Ir3PtGe4 (P4/mmm)

This crystal was built from Ir3PtAl4 (P4/mmm) by replacing Al by Ge.

Our DFT code relaxed the cell in r2SCAN, with our DFT code's soft PAW datasets, plane waves to 500 eV, Gaussian smearing of 0.1 eV. That geometry also served for the hybrid HSE06 (our DFT code). A copy was also relaxed with PBEsol (our DFT code) and the machine-learned potential PET-OMAD-S.

Computing times, on virtual CPUs of a shared AMD EPYC server
Method | k-points | One run
r2SCAN (our DFT code) | 12×12×3 | 47 s on 1 CPU
r2SCAN (GPAW) | 12×12×3 | not given
PBEsol (our DFT code) | 12×12×3 | 38 s on 1 CPU
MS1 (VASP) | 12×12×3 | not given
LAK (VASP) | 12×12×3 | not given
HSE06 (our DFT code) | 10×10×3 | 41 s on 6 CPUs
PET-OMAD-S | n/a | under 1 s on 1 CPU
One run is the wall time to compute the 8-atom cell from scratch, at fixed geometry with those k-points, plus any analysis of its bands, orbitals and charges, which differs between methods.

A machine-learned potential finds that this structure, once disturbed, distorts and gains at least 135 meV per atom. HSE06 tends to make a metal's bands too wide and its moments too large, so a GGA is often nearer to measurement. The density of states is a broadened average over interpolated bands, and can be 20% or more from the value at the Fermi level itself.

data_Ir3PtGe4
_symmetry_space_group_name_H-M 'P4/mmm'
_symmetry_Int_Tables_number 123
_cell_length_a 2.941
_cell_length_b 2.941
_cell_length_c 13.655
_cell_angle_alpha 90
_cell_angle_beta 90
_cell_angle_gamma 90
loop_
_atom_site_label
_atom_site_fract_x
_atom_site_fract_y
_atom_site_fract_z
Ge1 0.5 0.5 0.1237
Ge2 0.5 0.5 0.3699
Ir1 0 0 0
Ir2 0 0 0.244
Pt1 0 0 0.5

At 0 K, PBEsol finds no imaginary vibration at the zone centre, though PET-OMAD-S finds it unstable, with imaginary vibration in a supercell of 32 atoms (down to 43i cm⁻¹). In r2SCAN it is unstable against its elements.

Property | r2SCAN | HSE06 | PBEsol | PET-OMAD-S
Formation energy (eV/atom) | 0.077 | n/a | −0.037 | −0.054
Volume per atom (Å³) | 14.76 | n/a | 14.61 | 14.64
Bulk modulus (GPa) | n/a | n/a | 208 | 188
Density of states at E_F (states/eV per atom) | 0.61 | 0.46 | 0.66 | n/a
Highest phonon at Γ (cm⁻¹) | n/a | n/a | 244 | 238

It has no band gap in r2SCAN. It has none in HSE06 either.